Relaxed structures: Au4Cu5Zn

Films of Au4Cu5Zn were cut with (010), (100) or (110) faces. Each has the bulk's composition, and bare surfaces. Indices refer to the conventional cell of the ordered crystal (C2/m). The in-plane lattice was held at the bulk's, and all atoms relaxed.

The (100) surface of Au4Cu5Zn (C2/m), 13.4 Å film, relaxed in r2SCAN:
20
Lattice="3.9046 0 0 0 5.3908 0 0 0 25.0726" pbc="T T F"
Au 1.952 4.129 6.559
Cu 1.952 1.561 6.708
Cu 0 2.88 7.742
Au 0 0.285 7.85
Cu 1.952 1.621 9.22
Zn 1.952 4.346 9.189
Au 0 2.987 10.415
Cu 0 0.364 10.488
Cu 1.952 1.789 11.83
Au 1.952 4.469 11.879
Au 0 0.589 13.194
Cu 0 3.269 13.243
Cu 1.952 4.694 14.585
Au 1.952 2.071 14.658
Zn 0 0.712 15.884
Cu 0 3.438 15.853
Au 1.952 4.773 17.223
Cu 1.952 2.178 17.331
Cu 0 3.498 18.365
Au 0 0.93 18.513

The (100) surface of Au4Cu5Zn (C2/m), 13.4 Å film, relaxed in PBEsol:
20
Lattice="3.8695 0 0 0 5.3582 0 0 0 25.0726" pbc="T T F"
Au 1.935 4.16 6.586
Cu 1.935 1.598 6.729
Cu 0 2.908 7.774
Au 0 0.321 7.872
Cu 1.935 1.641 9.233
Zn 1.935 4.343 9.203
Au 0 2.988 10.438
Cu 0 0.378 10.498
Cu 1.935 1.785 11.837
Au 1.935 4.45 11.882
Au 0 0.578 13.191
Cu 0 3.242 13.235
Au 1.935 2.04 14.635
Cu 1.935 4.65 14.574
Cu 0 3.387 15.839
Zn 0 0.685 15.87
Au 1.935 4.707 17.2
Cu 1.935 2.12 17.298
Cu 0 3.43 18.344
Au 0 0.868 18.486

The (110) surface of Au4Cu5Zn (C2/m), 11.2 Å film, relaxed in r2SCAN:
30
Lattice="5.3908 -0.0273 0 -1.7217 7.0246 0 0 0 23.4465" pbc="T T F"
Au -0.456 6.309 6.577
Cu 2.346 6.328 6.712
Au 2.566 3.69 7.159
Cu -0.136 3.637 7.312
Zn 2.67 1.157 7.775
Cu -0.052 1.094 7.985
Cu 3.749 5.498 8.747
Au 1.054 5.493 8.761
Cu 1.265 2.873 9.393
Au 4.025 2.781 9.481
Cu 4.106 0.277 10.233
Au 1.323 0.398 10.209
Cu -0.155 4.708 10.977
Au 2.549 4.702 10.974
Zn 2.684 2.143 11.723
Cu -0.011 2.156 11.723
Cu -1.589 6.63 12.47
Au 1.098 6.608 12.473
Au 4.046 3.888 13.238
Cu 1.263 4.008 13.213
Au 1.344 1.504 13.966
Cu 4.104 1.413 14.054
Cu -0.101 5.813 14.699
Au 2.594 5.817 14.685
Cu 0.03 3.219 15.462
Zn 2.699 3.128 15.671
Cu 0.115 0.676 16.134
Au 2.803 0.596 16.287
Cu 1.301 4.982 16.734
Au 4.103 5.001 16.869

The (110) surface of Au4Cu5Zn (C2/m), 11.2 Å film, relaxed in PBEsol:
30
Lattice="5.3582 -0.0001 0 -1.676 6.9797 0 0 0 23.4465" pbc="T T F"
Au -0.405 6.264 6.621
Cu 2.376 6.309 6.745
Au 2.584 3.694 7.208
Cu -0.102 3.624 7.347
Zn 2.656 1.165 7.822
Cu -0.038 1.094 8.011
Au 1.088 5.474 8.785
Cu 3.768 5.491 8.777
Cu 1.275 2.873 9.428
Au 4.015 2.801 9.498
Cu 4.082 0.305 10.238
Au 1.322 0.4 10.22
Cu -0.125 4.684 10.983
Au 2.563 4.7 10.984
Cu 0 2.145 11.723
Zn 2.679 2.145 11.723
Cu -1.551 6.586 12.463
Au 1.119 6.57 12.463
Au 4.036 3.89 13.226
Cu 1.276 3.985 13.209
Au 1.343 1.49 13.948
Cu 4.083 1.418 14.018
Cu -0.086 5.78 14.67
Au 2.594 5.796 14.661
Cu 0.038 3.196 15.436
Zn 2.702 3.126 15.624
Cu 0.102 0.666 16.099
Au 2.774 0.597 16.238
Cu 1.306 4.961 16.702
Au 4.087 5.006 16.825
